Crystal record: Cs3K3ZnSe4 (P63mc)

This crystal was built from K6ZnSe4 (P63mc) by replacing 50% of the K by Cs in an ordered pattern.

How was it computed?
VASP relaxed the cell in PBE, with PBE PAW potentials (K_sv, Zn, Se, Cs_sv), a 450 eV cutoff, Gaussian smearing of 0.02 eV. That geometry also served for the hybrid PBE0 (VASP) and rSCAN (VASP). A copy was also relaxed with the machine-learned potential PET-OMat-S.

Computing times, on virtual CPUs of a shared server
Method | k-points | Work | Runs | Total CPU time
PBE (VASP) | 3×3×3 | 5 cells of 22 atoms, relaxed | 43 | 6.9 h
rSCAN (VASP) | 3×3×3 | 3 cells of 22 atoms, fixed geometry | 10 | 4 h
PBE0 (VASP) | 2×2×2 | 2 cells of 22 atoms, fixed geometry | 2 | 3.2 h
PET-OMat-S | n/a | 5 cells of 22 atoms, relaxed, some with phonons and elastic constants | 436 | 3 min
This crystal was computed as one of a series. A total includes any relaxation, mostly from another method's geometry, and further runs for band edges, spin states, other properties or references, whose cells and meshes can differ.

What does the calculation predict?
Property | Method and value
Band gap (eV) | PBE gives 1.61, PBE0 gives 3.12, rSCAN gives 1.97
Formation energy (eV/atom) | PBE gives −1.053, PET-OMat-S gives −1.058
Volume per atom (Å³) | PBE gives 37.76, PET-OMat-S gives 37.76
Bulk modulus (GPa) | PET-OMat-S gives 16
Harmonic-mean electron mass (m_e) | PBE gives 0.295

In PBE the gap is direct; the valence edge is mainly Se p.

What is known of its stability?
At 0 K, PET-OMat-S finds no imaginary vibration in a supercell of 44 atoms. Its PBE energy of mixing from K6ZnSe4 and Cs6ZnSe4 in the P63mc structure is +18 meV/atom.

Where are the atoms?
data_Cs3K3ZnSe4
_symmetry_space_group_name_H-M 'P63mc'
_symmetry_Int_Tables_number 186
_cell_length_a 10.958
_cell_length_b 10.958
_cell_length_c 7.989
_cell_angle_alpha 90
_cell_angle_beta 90
_cell_angle_gamma 120
loop_
_atom_site_label
_atom_site_fract_x
_atom_site_fract_y
_atom_site_fract_z
Cs1 0.147 0.2939 0.0562
K1 0.0591 0.5295 0.3655
Zn1 0.6667 0.3333 0.2486
Se1 0.3333 0.6667 0.0718
Se2 0.412 0.206 0.1414

Zn has 4 Se at 2.56 to 2.58 Å.